Relaxed structures from a DFT study of Ti on Si's site in Si3N4 (P63/m); neutral

They can include metastable forms, forms that only their symmetry keeps from distorting, and reference structures, such as a clean host or a free molecule. Many lattices were held, and may come from another functional.

A supercell with the defect (48 N, 35 Si and 1 Ti atoms), relaxed in r2SCAN:
84
Lattice="3.8027 -6.5864 5.8111 -7.6053 0 5.8111 -3.8027 -6.5864 -5.8111" pbc="T T T"
N -2.787 -8.762 -2.177
N -2.423 -4.606 -2.174
N -6.242 -6.412 -2.149
Si -4.021 -3.926 -2.121
N -1.107 -11.029 -0.884
Si -3.59 -9.276 -0.728
N -5.168 -8.558 -0.717
N -9.01 -6.801 -0.734
N -1.438 -6.777 -0.73
Si -6.223 -5.441 -0.712
Si -1.59 -5.053 -0.722
N -4.814 -4.433 -0.677
N -1.378 -1.962 -0.732
Ti -0.294 -10.504 0.729
N -7.603 -8.78 0.72
N -2.749 -8.806 0.728
N 0.023 -8.651 0.73
Si -6.012 -8.107 0.731
Si -8.984 -7.738 0.726
Si -1.396 -7.702 0.729
N -6.203 -6.386 0.739
N -2.416 -4.601 0.735
N -3.8 -2.195 0.73
Si -2.209 -1.516 0.727
Si -4.006 -3.913 0.75
Si -2.479 -12.049 2.215
Si -5.418 -11.663 2.17
N -3.834 -10.987 2.173
Si -3.592 -9.276 2.183
N -5.17 -8.554 2.179
N -9.009 -6.8 2.188
N -1.443 -6.779 2.19
Si -6.219 -5.434 2.185
Si 1.384 -5.42 2.169
Si -9.177 -5.077 2.193
Si -1.589 -5.055 2.187
N -7.593 -4.39 2.195
N -4.818 -4.418 2.187
N 0.002 -4.384 2.182
Si -7.392 -2.675 2.181
Si 0.211 -2.667 2.179
N -1.374 -1.963 2.182
N -1.106 -11.038 2.338
N -6.238 -11.209 3.624
Si -7.822 -10.498 3.579
N -7.603 -8.782 3.631
N -2.787 -8.767 3.631
N -0.012 -8.798 3.64
Si -6.01 -8.104 3.634
Si 1.579 -8.122 3.62
Si -8.989 -7.744 3.638
Si -1.387 -7.747 3.63
N -6.197 -6.381 3.636
N 1.357 -6.408 3.598
N -2.431 -4.61 3.634
Si -4.014 -3.912 3.627
N -6.586 -2.172 3.631
N -3.803 -2.205 3.625
Si -2.213 -1.536 3.642
Si -5.18 -1.162 3.628
Si 1.327 -5.461 5.046
Si -5.377 -11.666 5.068
N -3.792 -10.978 5.069
Si -3.59 -9.264 5.083
N -5.168 -8.549 5.083
N -1.415 -6.799 5.084
Si -6.22 -5.415 5.076
Si -1.612 -5.076 5.084
N -7.604 -4.382 5.087
N -4.826 -4.395 5.066
N -0.028 -4.4 5.084
Si -7.396 -2.664 5.083
N -6.162 -11.24 6.536
N -2.783 -8.769 6.537
Si -5.982 -8.06 6.534
Si -1.383 -7.749 6.535
N 1.409 -6.373 6.536
N -6.154 -6.344 6.526
N -2.446 -4.627 6.529
Si -4.019 -3.907 6.512
N -6.59 -2.165 6.537
N -4.824 -4.4 7.95
N -5.17 -8.551 7.986
N -1.411 -6.798 7.985

A supercell with the defect (120 N, 89 Si and 1 Ti atoms), relaxed in r2SCAN:
210
Lattice="0 -13.1728 0 -11.408 -6.5864 0 0 0 -14.5277" pbc="T T T"
N -9.965 -17.824 -13.801
N -6.586 -15.354 -13.801
N -3.802 -15.363 -13.802
N -11.381 -15.229 -13.801
Si -9.781 -14.637 -13.801
Si -5.188 -14.331 -13.801
N -2.395 -12.954 -13.801
N -9.948 -12.917 -13.801
N -6.255 -11.214 -13.801
Si -7.825 -10.487 -13.801
Ti -0.292 -10.496 -13.801
N -7.601 -8.774 -13.802
N -2.747 -8.804 -13.801
N -10.392 -8.748 -13.801
Si -6.01 -8.1 -13.801
Si -8.983 -7.735 -13.801
Si -1.395 -7.698 -13.801
N -6.195 -6.377 -13.801
N -2.422 -4.601 -13.801
Si -4.009 -3.908 -13.801
Si -2.21 -1.512 -13.801
N -5.168 -8.55 -12.352
N -4.813 -4.416 -12.35
Si -9.177 -18.249 -12.332
Si -7.393 -15.846 -12.345
N -8.97 -15.127 -12.348
N -5.218 -13.383 -12.348
Si -10.02 -11.995 -12.343
Si -2.477 -12.044 -12.311
Si -5.421 -11.66 -12.349
N -8.628 -10.97 -12.34
N -3.835 -10.983 -12.349
Si -3.591 -9.273 -12.345
Si -11.199 -9.249 -12.347
N -9.005 -6.798 -12.339
N -1.44 -6.775 -12.339
Si -6.216 -5.43 -12.347
Si -1.593 -5.051 -12.343
N -7.593 -4.388 -12.332
N -0.001 -4.379 -12.346
N -1.377 -1.961 -12.345
N -1.105 -11.029 -12.19
N -10.03 -17.789 -10.885
N -6.586 -15.349 -10.892
Si -9.817 -14.688 -10.897
Si -5.185 -14.331 -10.892
N -10.001 -12.962 -10.9
N -2.444 -12.997 -10.868
N -6.241 -11.21 -10.891
Si -7.816 -10.491 -10.888
N -10.39 -8.758 -10.892
N -7.598 -8.779 -10.889
N -2.788 -8.765 -10.894
N -0.003 -8.784 -10.889
Si -6.006 -8.104 -10.896
Si -8.983 -7.745 -10.889
Si -1.387 -7.742 -10.894
N -6.189 -6.381 -10.896
N -2.426 -4.606 -10.889
Si -4.016 -3.919 -10.893
N -3.812 -2.207 -10.895
Si -2.222 -1.537 -10.886
Si -0.215 -10.504 -10.838
Si -9.193 -18.243 -9.435
Si -7.396 -15.849 -9.442
N -8.98 -15.141 -9.445
N -5.218 -13.382 -9.441
Si -10.027 -12.018 -9.442
Si -2.427 -12.027 -9.43
Si -5.396 -11.658 -9.442
N -8.627 -10.995 -9.44
N -3.804 -10.981 -9.442
N -1.018 -11.013 -9.399
Si -11.198 -9.263 -9.441
Si -3.592 -9.265 -9.44
N -5.176 -8.559 -9.442
N -9.011 -6.794 -9.438
N -1.412 -6.794 -9.441
Si -6.223 -5.435 -9.441
Si -1.591 -5.068 -9.44
N -7.603 -4.393 -9.439
N -4.82 -4.419 -9.441
N 0 -4.393 -9.441
N -1.376 -1.978 -9.439
N -10.025 -17.789 -7.984
N -11.406 -15.373 -7.986
N -6.588 -15.352 -7.99
Si -9.815 -14.694 -7.99
Si -5.186 -14.332 -7.989
N -9.998 -12.97 -7.991
N -2.401 -12.977 -7.982
N -6.231 -11.206 -7.989
Si -7.815 -10.502 -7.988
Si -0.204 -10.504 -7.972
N -10.39 -8.763 -7.989
N -7.605 -8.786 -7.988
N -2.784 -8.764 -7.989
Si -6.013 -8.11 -7.99
Si -8.985 -7.746 -7.988
Si -1.381 -7.746 -7.989
N -6.195 -6.386 -7.99
N -2.427 -4.62 -7.988
Si -4.012 -3.917 -7.989
N -3.805 -2.201 -7.99
Si -2.214 -1.526 -7.987
Si -9.188 -18.244 -6.537
Si -7.394 -15.851 -6.538
N -8.978 -15.144 -6.538
N -5.215 -13.382 -6.538
Si -10.026 -12.021 -6.538
Si -2.423 -12.024 -6.537
Si -5.394 -11.658 -6.538
N -8.624 -11.002 -6.537
N -3.802 -10.981 -6.538
N -1.019 -11.006 -6.537
Si -11.198 -9.265 -6.538
Si -3.592 -9.264 -6.538
N -5.177 -8.56 -6.538
N -9.011 -6.796 -6.537
N -1.408 -6.796 -6.537
Si -6.22 -5.436 -6.538
Si -1.591 -5.071 -6.538
N -7.599 -4.395 -6.538
N -4.819 -4.418 -6.538
N 0.001 -4.395 -6.538
N -1.376 -1.978 -6.538
N -10.025 -17.789 -5.091
N -11.406 -15.373 -5.088
N -6.588 -15.352 -5.085
Si -9.815 -14.694 -5.085
Si -5.186 -14.332 -5.086
N -9.998 -12.97 -5.084
N -2.401 -12.977 -5.093
N -6.231 -11.206 -5.086
Si -7.815 -10.502 -5.087
Si -0.204 -10.504 -5.103
N -10.39 -8.763 -5.086
N -7.605 -8.786 -5.086
N -2.784 -8.764 -5.086
Si -6.013 -8.11 -5.085
Si -8.985 -7.746 -5.087
Si -1.381 -7.746 -5.086
N -6.195 -6.386 -5.085
N -2.427 -4.62 -5.087
Si -4.012 -3.917 -5.086
N -3.805 -2.201 -5.085
Si -2.214 -1.526 -5.088
N -1.018 -11.013 -3.676
Si -9.193 -18.243 -3.64
Si -7.396 -15.849 -3.633
N -8.98 -15.141 -3.63
N -5.218 -13.382 -3.634
Si -10.027 -12.018 -3.633
Si -2.427 -12.027 -3.645
Si -5.396 -11.658 -3.633
N -8.627 -10.995 -3.635
N -3.804 -10.981 -3.633
Si -11.198 -9.263 -3.634
Si -3.592 -9.265 -3.635
N -5.176 -8.559 -3.633
N -9.011 -6.794 -3.637
N -1.412 -6.794 -3.634
Si -6.223 -5.435 -3.634
Si -1.591 -5.068 -3.635
N -7.603 -4.393 -3.637
N -4.82 -4.419 -3.635
N 0 -4.393 -3.634
N -1.376 -1.978 -3.636
N -10.03 -17.789 -2.19
N -6.586 -15.349 -2.183
Si -9.817 -14.688 -2.178
Si -5.185 -14.331 -2.183
N -10.001 -12.962 -2.176
N -2.444 -12.997 -2.207
N -6.241 -11.21 -2.184
Si -7.816 -10.491 -2.187
Si -0.214 -10.504 -2.236
N -10.39 -8.758 -2.183
N -7.598 -8.778 -2.186
N -2.788 -8.765 -2.182
N -0.003 -8.784 -2.186
Si -6.006 -8.104 -2.179
Si -8.983 -7.745 -2.186
Si -1.387 -7.742 -2.181
N -6.189 -6.381 -2.18
N -2.426 -4.606 -2.186
Si -4.016 -3.919 -2.182
N -3.812 -2.207 -2.18
Si -2.222 -1.537 -2.189
N -1.105 -11.029 -0.884
Si -2.477 -12.044 -0.764
Si -9.177 -18.249 -0.743
Si -7.393 -15.846 -0.73
N -8.97 -15.127 -0.727
N -5.218 -13.383 -0.727
Si -10.02 -11.995 -0.732
Si -5.421 -11.66 -0.726
N -8.627 -10.97 -0.735
N -3.835 -10.983 -0.726
Si -3.591 -9.273 -0.73
Si -11.199 -9.249 -0.728
N -5.168 -8.55 -0.723
N -9.005 -6.798 -0.736
N -1.44 -6.775 -0.736
Si -6.216 -5.43 -0.728
Si -1.593 -5.051 -0.732
N -7.593 -4.388 -0.743
N -4.813 -4.416 -0.725
N -0.001 -4.379 -0.729
N -1.377 -1.961 -0.73

A supercell with the defect (48 N, 35 Si and 1 Ti atoms), relaxed in HSE06:
84
Lattice="3.7991 -6.5802 5.8041 -7.5982 0 5.8041 -3.7991 -6.5802 -5.8041" pbc="T T T"
N -2.782 -8.754 -2.174
N -2.422 -4.602 -2.172
N -6.235 -6.408 -2.148
Si -4.02 -3.923 -2.12
N -1.103 -11.02 -0.875
Si -3.584 -9.268 -0.727
N -5.162 -8.552 -0.717
N -9 -6.794 -0.733
N -1.434 -6.77 -0.73
Si -6.219 -5.438 -0.712
Si -1.589 -5.047 -0.722
N -4.811 -4.43 -0.677
N -1.375 -1.962 -0.731
Ti -0.291 -10.494 0.727
N -7.596 -8.774 0.719
N -2.746 -8.795 0.727
N 0.023 -8.649 0.729
Si -6.006 -8.103 0.729
Si -8.974 -7.731 0.725
Si -1.392 -7.695 0.728
N -6.198 -6.383 0.738
N -2.415 -4.597 0.734
Si -4.004 -3.91 0.749
N -3.796 -2.195 0.729
Si -2.207 -1.518 0.725
Si -2.476 -12.04 2.212
Si -5.412 -11.65 2.167
N -3.829 -10.977 2.17
Si -3.586 -9.268 2.18
N -5.164 -8.548 2.176
N -9 -6.793 2.184
N -1.439 -6.772 2.187
Si -6.215 -5.432 2.182
Si 1.381 -5.418 2.166
Si -9.169 -5.071 2.19
Si -1.588 -5.05 2.184
N -7.586 -4.387 2.192
N -4.814 -4.416 2.184
N 0.002 -4.38 2.18
Si -7.383 -2.674 2.178
Si 0.213 -2.666 2.176
N -1.371 -1.964 2.179
N -1.102 -11.028 2.328
N -6.233 -11.199 3.62
Si -7.816 -10.489 3.575
N -7.595 -8.776 3.626
N -2.782 -8.758 3.626
N -0.011 -8.791 3.636
Si -6.004 -8.1 3.629
Si 1.579 -8.118 3.616
Si -8.978 -7.737 3.633
Si -1.383 -7.739 3.626
N -6.192 -6.378 3.631
N 1.357 -6.405 3.594
N -2.429 -4.606 3.629
Si -4.011 -3.91 3.623
N -6.578 -2.171 3.627
N -3.799 -2.204 3.62
Si -2.211 -1.537 3.637
Si -5.173 -1.16 3.623
Si 1.326 -5.459 5.041
Si -5.372 -11.655 5.062
N -3.788 -10.969 5.063
Si -3.584 -9.257 5.077
N -5.162 -8.543 5.077
N -1.412 -6.791 5.078
Si -6.216 -5.413 5.07
Si -1.609 -5.069 5.078
N -7.597 -4.378 5.08
N -4.822 -4.394 5.06
N -0.027 -4.396 5.078
Si -7.387 -2.664 5.077
N -6.161 -11.229 6.528
N -2.779 -8.76 6.529
Si -5.976 -8.056 6.525
Si -1.38 -7.741 6.527
N 1.406 -6.37 6.528
N -6.15 -6.341 6.518
N -2.444 -4.623 6.522
Si -4.017 -3.904 6.504
N -6.582 -2.163 6.529
N -4.821 -4.399 7.941
N -5.163 -8.545 7.976
N -1.408 -6.791 7.975

A supercell with the defect (48 N, 35 Si and 1 Ti atoms), relaxed in PBEsol:
84
Lattice="3.8129 -6.6042 5.8211 -7.6259 0 5.8211 -3.8129 -6.6042 -5.8211" pbc="T T T"
N -2.782 -8.785 -2.181
N -6.262 -6.442 -2.154
N -2.438 -4.611 -2.177
N -1.119 -11.06 -0.881
Si -3.585 -9.305 -0.729
N -5.173 -8.59 -0.718
N -9.032 -6.808 -0.735
N -1.436 -6.787 -0.731
Si -6.249 -5.466 -0.714
Si -1.598 -5.056 -0.723
N -4.839 -4.447 -0.678
N -1.373 -1.977 -0.733
Ti -0.312 -10.532 0.73
N -7.623 -8.804 0.72
N -2.743 -8.831 0.729
N 0.025 -8.686 0.731
Si -6.024 -8.142 0.731
Si -9 -7.75 0.727
Si -1.388 -7.719 0.73
N -6.225 -6.415 0.74
N -2.43 -4.606 0.737
N -3.809 -2.203 0.732
Si -2.209 -1.534 0.728
Si -4.029 -3.923 0.752
Si -2.493 -12.093 2.218
Si -5.436 -11.683 2.173
N -3.843 -11.017 2.175
Si -3.588 -9.304 2.186
N -5.175 -8.586 2.182
N -9.032 -6.806 2.19
N -1.44 -6.789 2.192
Si -6.246 -5.46 2.188
Si 1.381 -5.446 2.173
Si -9.21 -5.077 2.196
Si -1.596 -5.059 2.191
N -7.615 -4.403 2.197
N -4.843 -4.433 2.19
N 0.003 -4.397 2.187
Si -7.399 -2.686 2.184
Si 0.226 -2.679 2.182
N -1.369 -1.979 2.186
N -1.118 -11.069 2.338
N -6.262 -11.231 3.63
Si -7.854 -10.523 3.586
N -7.622 -8.805 3.636
N -2.782 -8.789 3.637
N -0.01 -8.822 3.648
Si 1.589 -8.159 3.627
Si -6.021 -8.138 3.639
Si -9.004 -7.755 3.644
Si -1.381 -7.759 3.636
N -6.218 -6.41 3.642
N 1.359 -6.438 3.604
N -2.444 -4.615 3.639
Si -4.037 -3.922 3.633
N -6.591 -2.177 3.637
N -3.812 -2.211 3.632
Si -2.213 -1.554 3.648
Si -5.185 -1.155 3.635
Si -0.231 -10.539 3.696
Si -5.399 -11.685 5.077
N -3.803 -11.009 5.078
Si -3.586 -9.292 5.092
N -5.174 -8.582 5.091
N -1.413 -6.807 5.093
Si 1.324 -5.488 5.056
Si -6.245 -5.441 5.085
Si -1.619 -5.078 5.092
N -7.625 -4.395 5.096
N -4.85 -4.41 5.074
N -0.027 -4.413 5.093
Si -7.402 -2.675 5.092
N -6.197 -11.258 6.547
N -2.778 -8.791 6.548
Si -5.994 -8.097 6.545
Si -1.377 -7.761 6.547
N -6.173 -6.374 6.537
N 1.41 -6.403 6.547
N -2.46 -4.632 6.54
Si -4.042 -3.916 6.523
N -6.595 -2.17 6.548
N -5.175 -8.585 7.999
N -1.409 -6.806 7.999
N -4.848 -4.414 7.964
